Tetragonal SnGe3S8 from first principles

SnGe3S8 was derived from SnGe3Se8 (P-4; itself made from GeSe2 by substitution) by replacing Se by S.

How was it computed?
PBEsol: plane-wave DFT (our DFT code), gave the structure
G0W0@r2SCAN: many-body GW (VASP), at the PBEsol geometry

Computing times, on virtual CPUs of a shared Intel Xeon server
Method | k-points | One run
PBEsol (our DFT code) | 4×4×3 | 49 s on 1 CPU
GLLB-SC (GPAW) | 4×4×3 | not given
MVS (VASP) | 4×4×3 | not given
HSE06 (VASP) | 3×3×2 | not given
r2SCAN50 (VASP) | 3×3×2 | not given
G0W0@r2SCAN (VASP) | 3×3×2 | not given
evGW0@r2SCAN (VASP) | 2×2×1 | not given
One run is the wall time to compute the 12-atom cell from scratch, at fixed geometry with those k-points, plus any analysis of its bands, orbitals and charges, which differs between methods.

The G0W0@r2SCAN gap is rough, as its basis and k-mesh aren't fully converged. The formation energy's elemental references include the S8 molecule. For the thermal conductivity, force constants were fitted to randomly displaced supercells, with k-meshes of their own, for the phonons' Boltzmann equation with three-phonon, four-phonon and isotope scattering. The crystal is perfect, ordered and at its 0 K volume, and conduction and scattering by electrons are left out. With PBEsol, half of about 90 measured crystals came within a fifth and nine in ten within a factor of 1.7, not counting the softest and most anharmonic, for which no value is given. Heat that tunnels between modes is added, by Wigner's formula. A random alloy can conduct several times less than an ordered one, and tens of times less if its masses differ widely. A learned potential lacks long-range dipole forces, and is typically 10 to 25% from DFT.

Where are the atoms?
The crystal is tetragonal, P-4 (No. 81), with a = 5.640 Å, c = 9.249 Å. Its sites are Ge 2g (0, 1/2, 0.240), 1a (0, 0, 0); S 4h (0.230, 0.253, 0.364), 4h (0.237, 0.747, 0.118); Sn 1d (1/2, 1/2, 1/2).

What is known of its stability?
At 0 K, PBEsol finds no imaginary vibration at the zone centre.

What does the calculation predict?
Property | Method and value
Band gap (eV) | PBEsol gives 2.20, G0W0@r2SCAN gives 3.76
Formation energy (eV/atom) | PBEsol gives −0.338
Volume per atom (Å³) | PBEsol gives 24.52
Mean lattice thermal conductivity at 300 K (W/(m K)) | PBEsol gives 2.34

In PBEsol the gap is direct; the valence edge is mainly S p; the conduction edge is mainly S p and Sn s. The self-consistent evGW0@r2SCAN in the program VASP gives a band gap of 3.91 eV. The machine-learned potential PET-MAD-S 1.6 disagrees on the mean lattice thermal conductivity at 300 K, giving 4.21 W/(m K). r2SCAN50 typically makes a semiconductor's gap 2.2 eV too wide. The hybrid r2SCAN50 in the program VASP disagrees on the band gap, giving 5.96 eV.